Pd2Co3 (I4/mmm)

This crystal was built from Pd2Ni3 (I4/mmm; itself made from Ni by substitution) by replacing Ni by Co.

How was it computed?
VASP relaxed the cell in PBE, with PBE PAW potentials (Co, Pd), a 450 eV cutoff, Gaussian smearing of 0.1 eV. That geometry also served for r2SCAN (VASP). A copy was also relaxed with the machine-learned potential SevenNet-0.

Computing times, on virtual CPUs of a shared server
Method | k-points | One run
PBE (VASP) | 13×13×13 | 4.3 min on 2 CPUs
r2SCAN (VASP) | 13×13×13 | 11 min on 8 CPUs
SevenNet-0 | n/a | under 1 s on 1 CPU
One run is the wall time to compute the 5-atom cell from scratch, at fixed geometry with those k-points, plus any analysis of its bands, orbitals and charges, which differs between methods.

The density of states is a broadened average over interpolated bands, and can be 20% or more from the value at the Fermi level itself. The spins were started parallel, and another order may lie lower.

What does the calculation predict?
Formation energy (eV/atom): PBE gives 0.032, SevenNet-0 gives 0.033
Spin moment per atom (μB): PBE gives 1.19, r2SCAN gives 1.27
Volume per atom (Å³): PBE gives 12.77, SevenNet-0 gives 12.82
Bulk modulus (GPa): SevenNet-0 gives 165
Density of states at E_F (states/eV per atom): PBE gives 1.16, r2SCAN gives 0.79

It has no band gap in PBE, and the states at the Fermi level are mainly Co d and Pd d.

What is known of its stability?
At 0 K, SevenNet-0 finds no imaginary vibration in a supercell of 80 atoms. In PBE it is unstable against its elements.

Where are the atoms?
data_Pd2Co3
_symmetry_space_group_name_H-M 'I4/mmm'
_symmetry_Int_Tables_number 139
_cell_length_a 2.668
_cell_length_b 2.668
_cell_length_c 17.944
_cell_angle_alpha 90
_cell_angle_beta 90
_cell_angle_gamma 90
loop_
_atom_site_label
_atom_site_fract_x
_atom_site_fract_y
_atom_site_fract_z
Co1 0 0 0
Co2 0 0 0.412
Pd1 0 0 0.1906